Tl2ZnSnSe4 (I-42m)

The starting structure is a calculated one, made by putting other elements into a structure from the Materials Project or the Crystallography Open Database and relaxing it with the learned potential PET-OMat.

Structure relaxed by HSE06 in our DFT code. Also run on that structure: r2SCAN+SOC (our DFT code). Relaxed separately: r2SCAN (our DFT code).

Computing times, on virtual CPUs of a shared AMD EPYC server
Method | k-points | One run
HSE06 (our DFT code) | 5×5×5 | 68 s on 4 CPUs
HSE06 (VASP) | 3×3×3 | not given
r2SCAN (our DFT code) | 5×5×5 | 56 s on 1 CPU
r2SCAN+SOC (our DFT code) | 5×5×5 | 78 s on 2 CPUs
One run is the wall time to compute the 8-atom cell from scratch, at fixed geometry with those k-points, plus any analysis of its bands, orbitals and charges, which differs between methods. Semilocal runs correct the energies, forces and stresses of HSE06 (VASP) for a coarse k-mesh, and a single run's time leaves them out.

data_Tl2ZnSnSe4
_symmetry_space_group_name_H-M 'I-42m'
_symmetry_Int_Tables_number 121
_cell_length_a 8.197
_cell_length_b 8.197
_cell_length_c 6.681
_cell_angle_alpha 90
_cell_angle_beta 90
_cell_angle_gamma 90
loop_
_atom_site_label
_atom_site_fract_x
_atom_site_fract_y
_atom_site_fract_z
Zn1 0 0 0
Se1 0.3356 0.3356 0.2523
Sn1 0 0 0.5
Tl1 0 0.5 0

Zn has 4 Se at 2.52 Å; Sn has 4 Se at 2.54 Å.

Property | Method and value
Band gap (eV) | HSE06 gives 1.12, r2SCAN gives 0.90, r2SCAN+SOC gives 0.73
Formation energy (eV/atom) | HSE06 gives −0.548, r2SCAN gives −0.574
Volume per atom (Å³) | HSE06 gives 28.06, r2SCAN gives 27.71
Harmonic-mean electron mass (m_e) | r2SCAN gives 0.397, r2SCAN+SOC gives 0.408
Harmonic-mean hole mass (m_e) | r2SCAN gives 0.58, r2SCAN+SOC gives 0.61

In HSE06 the gap is direct. PBEsol in our DFT code disagrees on the band gap, giving 0.27 eV.

At 0 K, PBEsol in our DFT code finds no imaginary vibration at the zone centre, though the machine-learned potential PET-OMat-S finds a vibration that is very soft or unstable.